Relaxed structures: Ge2SSe

Biaxial strain was applied to a sheet of Ge2SSe in its plane. Positive strain is tensile. Only the atoms relaxed in the strained cells.

A sheet of Ge2SSe, relaxed in PBE:
8
Lattice="8.6455 0 0 0 3.8453 0 0 0 15.7963" pbc="T T F"
Se 4.411 0.961 6.599
Ge 2.621 2.884 6.562
Ge 7.049 2.884 6.697
S 0.03 0.961 6.75
S 2.199 2.884 8.928
Ge 0.575 0.961 9.087
Ge 4.776 0.961 9.126
Se 6.561 2.884 9.198

A sheet of Ge2SSe, relaxed in r2SCAN (doubtful: it relaxed to a cell whose proportions differ from the given one's by over 8%):
8
Lattice="9.4489 0 0 0 3.6474 0 0 0 15.7963" pbc="T T F"
Ge 2.965 2.736 6.493
Ge 7.804 2.736 6.632
Se 4.71 0.912 6.731
S 9.394 0.912 6.88
S 2.304 2.736 8.803
Ge 0.732 0.912 9.146
Se 7.07 2.736 9.063
Ge 5.315 0.912 9.201

A sheet of Ge2SSe, -1% biaxial strain in its plane, relaxed in PBE:
8
Lattice="8.5688 0 0 0 3.8047 0 0 0 15.7963" pbc="T T F"
Se 4.383 0.951 6.585
Ge 2.584 2.854 6.562
S 0.043 0.951 6.744
Ge 6.975 2.854 6.701
S 2.194 2.854 8.937
Ge 0.561 0.951 9.089
Ge 4.719 0.951 9.12
Se 6.512 2.854 9.21

A sheet of Ge2SSe, -1% biaxial strain in its plane, relaxed in r2SCAN (doubtful: it relaxed to a cell whose proportions differ from the given one's by over 8%):
8
Lattice="9.3341 0 0 0 3.6148 0 0 0 15.7963" pbc="T T F"
Ge 2.916 2.711 6.489
Ge 7.696 2.711 6.633
Se 4.666 0.904 6.72
S 9.291 0.904 6.873
S 2.291 2.711 8.809
Ge 0.713 0.904 9.149
Se 6.995 2.711 9.074
Ge 5.235 0.904 9.201

A sheet of Ge2SSe, +1% biaxial strain in its plane, relaxed in PBE:
8
Lattice="8.7419 0 0 0 3.8816 0 0 0 15.7963" pbc="T T F"
Se 4.447 0.97 6.615
Ge 2.666 2.911 6.562
Ge 7.14 2.911 6.691
S 0.015 0.97 6.758
S 2.207 2.911 8.917
Ge 0.593 0.97 9.085
Ge 4.846 0.97 9.134
Se 6.622 2.911 9.185

A sheet of Ge2SSe, +1% biaxial strain in its plane, relaxed in r2SCAN (doubtful: it relaxed to a cell whose proportions differ from the given one's by over 8%):
8
Lattice="9.5227 0 0 0 3.6879 0 0 0 15.7963" pbc="T T F"
Ge 2.998 2.766 6.5
Ge 7.873 2.766 6.633
Se 4.737 0.922 6.739
S 9.457 0.922 6.883
S 2.311 2.766 8.798
Ge 0.743 0.922 9.139
Se 7.118 2.766 9.056
Ge 5.369 0.922 9.199

A sheet of Ge2SSe, +2% biaxial strain in its plane, relaxed in PBE:
8
Lattice="8.8285 0 0 0 3.92 0 0 0 15.7963" pbc="T T F"
Se 4.48 0.98 6.63
Ge 2.708 2.94 6.562
Ge 7.222 2.94 6.688
S 0 0.98 6.765
S 2.212 2.94 8.907
Ge 0.608 0.98 9.082
Ge 4.911 0.98 9.14
Se 6.678 2.94 9.174

A sheet of Ge2SSe, +2% biaxial strain in its plane, relaxed in r2SCAN (doubtful: it relaxed to a cell whose proportions differ from the given one's by over 8%):
8
Lattice="9.617 0 0 0 3.7244 0 0 0 15.7963" pbc="T T F"
Ge 3.039 2.793 6.506
Ge 7.963 2.793 6.633
Se 4.772 0.931 6.75
S 9.54 0.931 6.889
S 2.32 2.793 8.792
Se 7.18 2.793 9.045
Ge 0.758 0.931 9.134
Ge 5.438 0.931 9.199
